Relaxed structures: Ta4CN

Biaxial strain was applied to Ta4CN in the (11-20) plane. Positive strain is tensile. The atoms and the rest of the lattice relaxed, so that the only stress is the imposed one.

Ta4CN (P312), relaxed in PBEsol (VASP):
{"group": "P312", "cell": {"a": 5.315, "c": 9.825}, "sites": [["C", "1a", 0, 0, 0], ["C", "2h", "1/3", "2/3", 0.2504], ["N", "1b", 0, 0, 0.5], ["N", "1e", "2/3", "1/3", 0], ["N", "1f", "2/3", "1/3", 0.5], ["Ta", "6l", 0.3334, 0.001, 0.6255], ["Ta", "6l", 0.3344, 0.003, 0.1261]]}

Ta4CN (P312), -1.6% biaxial strain in the (11-20) plane, relaxed in PBEsol (VASP):
{"group": "C2", "cell": {"a": 5.388, "b": 9.059, "c": 9.667, "beta": 90.34}, "sites": [["C", "2a", 0, 0.9991, 0], ["C", "4c", 0.0002, 0.3333, 0.2504], ["N", "2a", 0, 0.6678, 0], ["N", "2b", 0, 0.6682, 0.5], ["N", "2b", 0, 0.9985, 0.5], ["Ta", "4c", 0.163, 0.8328, 0.8721], ["Ta", "4c", 0.1649, 0.8333, 0.3727], ["Ta", "4c", 0.1664, 0.5017, 0.8744], ["Ta", "4c", 0.1665, 0.5008, 0.3751], ["Ta", "4c", 0.1665, 0.1659, 0.3752], ["Ta", "4c", 0.1682, 0.1655, 0.8743]]}

Ta4CN (P312), -0.8% biaxial strain in the (11-20) plane, relaxed in PBEsol (VASP):
{"group": "C2", "cell": {"a": 5.352, "b": 9.133, "c": 9.746, "beta": 90.18}, "sites": [["C", "2a", 0, 0.9995, 0], ["C", "4c", 0.0001, 0.3333, 0.2504], ["N", "2a", 0, 0.6672, 0], ["N", "2b", 0, 0.6675, 0.5], ["N", "2b", 0, 0.9992, 0.5], ["Ta", "4c", 0.1634, 0.8328, 0.873], ["Ta", "4c", 0.1652, 0.8333, 0.3735], ["Ta", "4c", 0.1667, 0.5016, 0.8742], ["Ta", "4c", 0.1668, 0.5007, 0.3748], ["Ta", "4c", 0.1668, 0.166, 0.3749], ["Ta", "4c", 0.1684, 0.1656, 0.8741]]}

Ta4CN (P312), +0.8% biaxial strain in the (11-20) plane, relaxed in PBEsol (VASP):
{"group": "C2", "cell": {"a": 5.278, "b": 9.28, "c": 9.903, "beta": 90.23}, "sites": [["C", "2a", 0, 0.9994, 0], ["C", "4c", 0.0001, 0.6667, 0.2504], ["N", "2a", 0, 0.334, 0], ["N", "2b", 0, 0.3343, 0.5], ["N", "2b", 0, 0.9991, 0.5], ["Ta", "4c", 0.165, 0.1672, 0.1249], ["Ta", "4c", 0.1663, 0.1667, 0.6243], ["Ta", "4c", 0.1678, 0.4996, 0.6259], ["Ta", "4c", 0.1678, 0.4985, 0.1264], ["Ta", "4c", 0.1679, 0.8337, 0.6259], ["Ta", "4c", 0.1693, 0.8343, 0.1263]]}

Ta4CN (P312), +1.6% biaxial strain in the (11-20) plane, relaxed in PBEsol (VASP):
{"group": "C2", "cell": {"a": 5.243, "b": 9.354, "c": 9.982, "beta": 90.42}, "sites": [["C", "2a", 0, 0.9989, 0], ["C", "4c", 0.0003, 0.6666, 0.2505], ["N", "2a", 0, 0.3346, 0], ["N", "2b", 0, 0.3351, 0.5], ["N", "2b", 0, 0.9982, 0.5], ["Ta", "4c", 0.1656, 0.1671, 0.1239], ["Ta", "4c", 0.1665, 0.1667, 0.6233], ["Ta", "4c", 0.1683, 0.4997, 0.6263], ["Ta", "4c", 0.1684, 0.8336, 0.6263], ["Ta", "4c", 0.1684, 0.4986, 0.1268], ["Ta", "4c", 0.1698, 0.8343, 0.1266]]}

Ta4CN (P312), +1.6% biaxial strain in the (11-20) plane, other dimensions held, relaxed in PBEsol (VASP):
{"group": "C2", "cell": {"a": 5.316, "b": 9.354, "c": 9.982, "beta": 90.0}, "sites": [["C", "2a", 0, 0.9996, 0], ["C", "4c", 0.0001, 0.6667, 0.2504], ["N", "2a", 0, 0.3339, 0], ["N", "2b", 0, 0.3341, 0.5], ["N", "2b", 0, 0.9992, 0.5], ["Ta", "4c", 0.1652, 0.1671, 0.1248], ["Ta", "4c", 0.1665, 0.1667, 0.6243], ["Ta", "4c", 0.1674, 0.4996, 0.6256], ["Ta", "4c", 0.1674, 0.8337, 0.6256], ["Ta", "4c", 0.1675, 0.4985, 0.1261], ["Ta", "4c", 0.1688, 0.8343, 0.126]]}
